Relaxed structures: CrTiSiN

Films of CrTiSiN with (11-20) faces were cut to different thicknesses. Each has the bulk's composition, and bare surfaces. The in-plane lattice was held at the bulk's, and all atoms relaxed.

CrTiSiN (R3m), spin-polarized, relaxed in r2SCAN:
{"group": "R3m", "cell": {"a": 2.929, "c": 19.014}, "sites": [["Cr", "3a", 0, 0, 0.9753], ["N", "3a", 0, 0, 0.2537], ["Si", "3a", 0, 0, 0.748], ["Ti", "3a", 0, 0, 0.523]]}

The (11-20) surface of CrTiSiN (R3m), 4.3 Å film, spin-polarized, relaxed in r2SCAN:
12
Lattice="6.559 0.0119 0 -1.3166 4.8988 0 0 0 15.8967" pbc="T T F"
N 1.315 1.222 6.481
Cr -0.182 2.499 6.523
Ti 1.444 4.866 6.542
Si 3.947 3.808 6.72
Cr 0.507 0.085 7.948
Si 4.649 1.122 7.948
Ti 2.188 2.287 7.948
N 0.565 3.612 7.948
Si 3.947 3.808 9.177
N 1.315 1.222 9.416
Cr -0.182 2.499 9.373
Ti 1.444 4.866 9.355

The (11-20) surface of CrTiSiN (R3m), 4.3 Å film, spin-polarized, relaxed in PBEsol:
12
Lattice="6.4435 0 0 -1.3022 4.8452 0 0 0 15.8967" pbc="T T F"
N 1.185 1.237 6.427
Ti 1.328 4.818 6.475
Si 3.965 3.662 6.73
Cr -0.155 2.445 6.769
Cr 0.526 0.118 7.948
Si 4.6 1.101 7.948
Ti 2.133 2.278 7.948
N 0.629 3.674 7.948
Cr -0.155 2.445 9.128
Si 3.965 3.662 9.167
Ti 1.328 4.818 9.421
N 1.185 1.237 9.47

The (11-20) surface of CrTiSiN (R3m), 5.8 Å film, spin-polarized, relaxed in r2SCAN:
16
Lattice="6.559 0.0119 0 -1.3166 4.8988 0 0 0 17.345" pbc="T T F"
N 1.285 1.194 6.488
Cr -0.203 2.482 6.514
Ti 1.47 4.878 6.527
Si 3.962 3.761 6.873
Si 4.625 1.214 7.908
Ti 2.168 2.323 7.909
N 0.607 3.668 7.855
Cr 0.496 0.112 7.953
Cr -0.163 2.561 9.392
Si 3.967 3.663 9.437
Ti 1.51 4.772 9.436
N 1.265 1.218 9.49
Si 4.621 1.312 10.472
Cr 0.455 0.032 10.831
Ti 2.128 2.429 10.818
N 0.627 3.643 10.857

The (11-20) surface of CrTiSiN (R3m), 5.8 Å film, spin-polarized, relaxed in PBEsol:
16
Lattice="6.4435 0 0 -1.3022 4.8452 0 0 0 17.345" pbc="T T F"
N 1.192 1.227 6.407
Ti 1.33 4.817 6.479
Cr -0.167 2.44 6.73
Si 3.979 3.625 6.806
Ti 2.114 2.278 7.902
N 0.587 3.642 7.918
Cr 0.495 0.147 7.955
Si 4.592 1.205 8.002
Si 3.941 3.628 9.343
N 1.238 1.22 9.427
Cr -0.156 2.57 9.39
Ti 1.463 4.701 9.443
Si 4.63 1.202 10.539
Cr 0.484 0.017 10.615
Ti 1.981 2.394 10.866
N 0.541 3.649 10.938

The (11-20) surface of CrTiSiN (R3m), 7.2 Å film, spin-polarized, relaxed in r2SCAN:
20
Lattice="6.559 0.0119 0 -1.3166 4.8988 0 0 0 18.7934" pbc="T T F"
N 1.304 1.212 6.496
Cr -0.224 2.472 6.528
Ti 1.462 4.863 6.518
Si 3.955 3.82 6.7
Si 4.631 1.132 7.888
Ti 2.213 2.325 7.895
N 0.589 3.634 7.872
Cr 0.497 0.096 7.953
N 1.268 1.241 9.397
Cr -0.201 2.56 9.397
Si 3.934 3.815 9.397
Ti 1.513 4.802 9.397
Cr 0.497 0.096 10.84
Si 4.631 1.132 10.905
Ti 2.213 2.325 10.898
N 0.589 3.634 10.922
Si 3.955 3.82 12.094
N 1.304 1.212 12.297
Cr -0.224 2.472 12.265
Ti 1.462 4.863 12.275

The (11-20) surface of CrTiSiN (R3m), 7.2 Å film, spin-polarized, relaxed in PBEsol (doubtful):
20
Lattice="6.4435 0 0 -1.3022 4.8452 0 0 0 18.7934" pbc="T T F"
N 1.158 1.244 6.402
Ti 1.275 4.804 6.473
Cr -0.187 2.462 6.759
Si 3.998 3.584 6.8
Cr 0.492 0.159 7.934
Ti 2.138 2.274 7.883
N 0.578 3.628 7.948
Si 4.615 1.241 8.097
N 1.242 1.167 9.397
Cr -0.114 2.49 9.397
Si 3.92 3.705 9.397
Ti 1.471 4.722 9.397
Si 4.615 1.241 10.697
N 0.578 3.628 10.845
Cr 0.492 0.159 10.86
Ti 2.138 2.274 10.91
Cr -0.187 2.462 12.034
Si 3.998 3.584 11.993
Ti 1.275 4.804 12.321
N 1.158 1.244 12.391

The (11-20) surface of CrTiSiN (R3m), 8.7 Å film, spin-polarized, relaxed in r2SCAN:
24
Lattice="6.559 0.0119 0 -1.3166 4.8988 0 0 0 20.2417" pbc="T T F"
N 1.291 1.191 6.473
Cr -0.212 2.479 6.492
Ti 1.446 4.845 6.493
Si 3.97 3.747 6.729
Si 4.628 1.157 7.823
Cr 0.49 0.107 7.941
Ti 2.182 2.311 7.879
N 0.607 3.658 7.861
Si 3.948 3.75 9.255
N 1.25 1.232 9.402
Cr -0.204 2.583 9.402
Ti 1.562 4.835 9.413
Cr 0.454 0.134 10.84
Ti 2.22 2.386 10.829
N 0.592 3.681 10.839
Si 4.606 1.301 10.987
Cr -0.168 2.557 12.301
N 1.266 1.208 12.38
Si 3.969 3.606 12.419
Ti 1.523 4.76 12.363
Si 4.629 1.298 13.513
Cr 0.447 0.029 13.75
Ti 2.104 2.396 13.748
N 0.633 3.641 13.769

The (11-20) surface of CrTiSiN (R3m), 8.7 Å film, spin-polarized, relaxed in PBEsol:
24
Lattice="6.4435 0 0 -1.3022 4.8452 0 0 0 20.2417" pbc="T T F"
N 1.142 1.232 6.406
Ti 1.265 4.803 6.466
Cr -0.199 2.46 6.762
Si 3.977 3.609 6.801
Ti 2.122 2.271 7.871
N 0.57 3.633 7.948
Cr 0.486 0.164 7.966
Si 4.603 1.247 8.11
N 1.247 1.175 9.409
Cr -0.12 2.503 9.39
Si 3.953 3.676 9.385
Ti 1.487 4.721 9.38
N 0.596 3.598 10.833
Cr 0.531 0.08 10.852
Si 4.604 1.253 10.856
Ti 2.138 2.299 10.862
Si 3.952 3.67 12.131
N 1.221 1.211 12.293
Cr -0.165 2.586 12.276
Ti 1.471 4.693 12.371
Si 4.628 1.186 13.441
Cr 0.452 0.037 13.479
Ti 1.916 2.38 13.776
N 0.491 3.655 13.835
